CuTa3Nb2Ru6 (P4mm)

This crystal was derived from TiTa3Nb2Ru6 (P4mm; itself made from TaRu by substitution) by replacing Ti by Cu.

r2SCAN: meta-GGA DFT, gave the structure
HSE06: hybrid DFT, relaxed for itself
PBEsol: plane-wave DFT, relaxed for itself

Computing times, on virtual CPUs of a shared AMD EPYC server
Method | k-points | One run
r2SCAN | 11×11×2 | 1.7 min on 1 CPU
PBEsol | 11×11×2 | 1.7 min on 1 CPU
r2SCAN (second run) | 11×11×2 | 64 s on 1 CPU
HSE06 | 10×10×2 | 90 s on 8 CPUs
HISS | 10×10×2 | 73 s on 8 CPUs
One run is the wall time to compute the 12-atom cell from scratch, at fixed geometry with those k-points, plus any analysis of its bands, orbitals and charges, which differs between methods.

r2SCAN: This metal's shear constants change too much with the k-mesh or smearing to give. HSE06 tends to make a metal's bands too wide and its moments too large, so a GGA is often nearer to measurement. The density of states is a broadened average over interpolated bands, and can be 20% or more from the value at the Fermi level itself.

Property | r2SCAN | HSE06 | PBEsol
Formation energy (eV/atom) | −0.307 | −0.434 | −0.234
Volume per atom (Å³) | 15.34 | 15.27 | 15.06
Bulk modulus (GPa) | 242 | n/a | 247
Density of states within 0.4 eV of E_F (states/eV per atom) | 0.61 | 0.32 | 0.76

It has no band gap in r2SCAN, and the states at the Fermi level are mainly Ru d and Nb d. It has none in HSE06 or HISS either.

At 0 K, PBEsol finds no imaginary vibration at the zone centre, though the machine-learned potential SevenNet-l3i5 finds it unstable, with imaginary vibration at the zone centre (down to 78i cm⁻¹).

data_CuTa3Nb2Ru6
_symmetry_space_group_name_H-M 'P4mm'
_symmetry_Int_Tables_number 99
_cell_length_a 3.128
_cell_length_b 3.128
_cell_length_c 18.814
_cell_angle_alpha 90
_cell_angle_beta 90
_cell_angle_gamma 90
loop_
_atom_site_label
_atom_site_fract_x
_atom_site_fract_y
_atom_site_fract_z
Cu1 0.5 0.5 0.7499
Nb1 0.5 0.5 0.2501
Nb2 0.5 0.5 0.6025
Ru1 0 0 0.9877
Ru2 0 0 0.1509
Ru3 0 0 0.3488
Ru4 0 0 0.5118
Ru5 0 0 0.6746
Ru6 0 0 0.8255
Ta1 0.5 0.5 0.0738
Ta2 0.5 0.5 0.4266
Ta3 0.5 0.5 0.8979